Relaxed structures: Mo3SnS6Se2

In Mo3SnS6Se2, every Mo atom was replaced by W or Re. Each began in the structure of Mo3SnS6Se2, and the atoms and the lattice relaxed within its symmetry.

Mo3SnS6Se2 (P3m1), relaxed in r2SCAN+D3(BJ):
{"group": "P3m1", "cell": {"a": 3.307, "c": 24.839}, "sites": [["Mo", "1b", "1/3", "2/3", 0.8809], ["Mo", "1c", "2/3", "1/3", 0.124], ["Mo", "1c", "2/3", "1/3", 0.6283], ["S", "1b", "1/3", "2/3", 0.0631], ["S", "1b", "1/3", "2/3", 0.1849], ["S", "1b", "1/3", "2/3", 0.6885], ["S", "1c", "2/3", "1/3", 0.3055], ["S", "1c", "2/3", "1/3", 0.4374], ["S", "1c", "2/3", "1/3", 0.9411], ["Se", "1b", "1/3", "2/3", 0.5612], ["Se", "1c", "2/3", "1/3", 0.8138], ["Sn", "1b", "1/3", "2/3", 0.3713]]}

Mo3SnS6Se2 (P3m1), relaxed in HSE06+D3(BJ):
{"group": "P3m1", "cell": {"a": 3.249, "c": 23.948}, "sites": [["Mo", "1b", "1/3", "2/3", 0.8804], ["Mo", "1c", "2/3", "1/3", 0.1244], ["Mo", "1c", "2/3", "1/3", 0.6279], ["S", "1b", "1/3", "2/3", 0.0614], ["S", "1b", "1/3", "2/3", 0.1873], ["S", "1b", "1/3", "2/3", 0.6903], ["S", "1c", "2/3", "1/3", 0.3038], ["S", "1c", "2/3", "1/3", 0.4403], ["S", "1c", "2/3", "1/3", 0.9428], ["Se", "1b", "1/3", "2/3", 0.5585], ["Se", "1c", "2/3", "1/3", 0.811], ["Sn", "1b", "1/3", "2/3", 0.3718]]}

W3SnS6Se2 (P3m1), relaxed in rVV10:
{"group": "P3m1", "cell": {"a": 3.355, "c": 25.038}, "sites": [["S", "1b", "1/3", "2/3", 0.0629], ["S", "1b", "1/3", "2/3", 0.1857], ["S", "1b", "1/3", "2/3", 0.6889], ["S", "1c", "2/3", "1/3", 0.3046], ["S", "1c", "2/3", "1/3", 0.4385], ["S", "1c", "2/3", "1/3", 0.9418], ["Se", "1b", "1/3", "2/3", 0.5598], ["Se", "1c", "2/3", "1/3", 0.8129], ["Sn", "1b", "1/3", "2/3", 0.3714], ["W", "1b", "1/3", "2/3", 0.8811], ["W", "1c", "2/3", "1/3", 0.1243], ["W", "1c", "2/3", "1/3", 0.6281]]}

W3SnS6Se2 (P3m1), relaxed in HSE06+D3(BJ):
{"group": "P3m1", "cell": {"a": 3.25, "c": 24.036}, "sites": [["S", "1b", "1/3", "2/3", 0.0612], ["S", "1b", "1/3", "2/3", 0.1875], ["S", "1b", "1/3", "2/3", 0.6905], ["S", "1c", "2/3", "1/3", 0.3041], ["S", "1c", "2/3", "1/3", 0.4401], ["S", "1c", "2/3", "1/3", 0.943], ["Se", "1b", "1/3", "2/3", 0.5582], ["Se", "1c", "2/3", "1/3", 0.8108], ["Sn", "1b", "1/3", "2/3", 0.3719], ["W", "1b", "1/3", "2/3", 0.8804], ["W", "1c", "2/3", "1/3", 0.1244], ["W", "1c", "2/3", "1/3", 0.6279]]}

Re3SnS6Se2 (P3m1), unstable to distortion according to a learned potential, relaxed in rVV10:
{"group": "P3m1", "cell": {"a": 3.44, "c": 24.111}, "sites": [["Re", "1b", "1/3", "2/3", 0.8809], ["Re", "1c", "2/3", "1/3", 0.1231], ["Re", "1c", "2/3", "1/3", 0.6294], ["S", "1b", "1/3", "2/3", 0.0639], ["S", "1b", "1/3", "2/3", 0.1825], ["S", "1b", "1/3", "2/3", 0.6873], ["S", "1c", "2/3", "1/3", 0.3033], ["S", "1c", "2/3", "1/3", 0.4422], ["S", "1c", "2/3", "1/3", 0.939], ["Se", "1b", "1/3", "2/3", 0.5621], ["Se", "1c", "2/3", "1/3", 0.8139], ["Sn", "1b", "1/3", "2/3", 0.3723]]}

Re3SnS6Se2 (P3m1), unstable to distortion according to a learned potential, relaxed in HSE06+D3(BJ):
{"group": "P3m1", "cell": {"a": 3.341, "c": 23.207}, "sites": [["Re", "1b", "1/3", "2/3", 0.8804], ["Re", "1c", "2/3", "1/3", 0.1223], ["Re", "1c", "2/3", "1/3", 0.6303], ["S", "1b", "1/3", "2/3", 0.0621], ["S", "1b", "1/3", "2/3", 0.1826], ["S", "1b", "1/3", "2/3", 0.6893], ["S", "1c", "2/3", "1/3", 0.3028], ["S", "1c", "2/3", "1/3", 0.443], ["S", "1c", "2/3", "1/3", 0.9396], ["Se", "1b", "1/3", "2/3", 0.5625], ["Se", "1c", "2/3", "1/3", 0.8127], ["Sn", "1b", "1/3", "2/3", 0.3725]]}
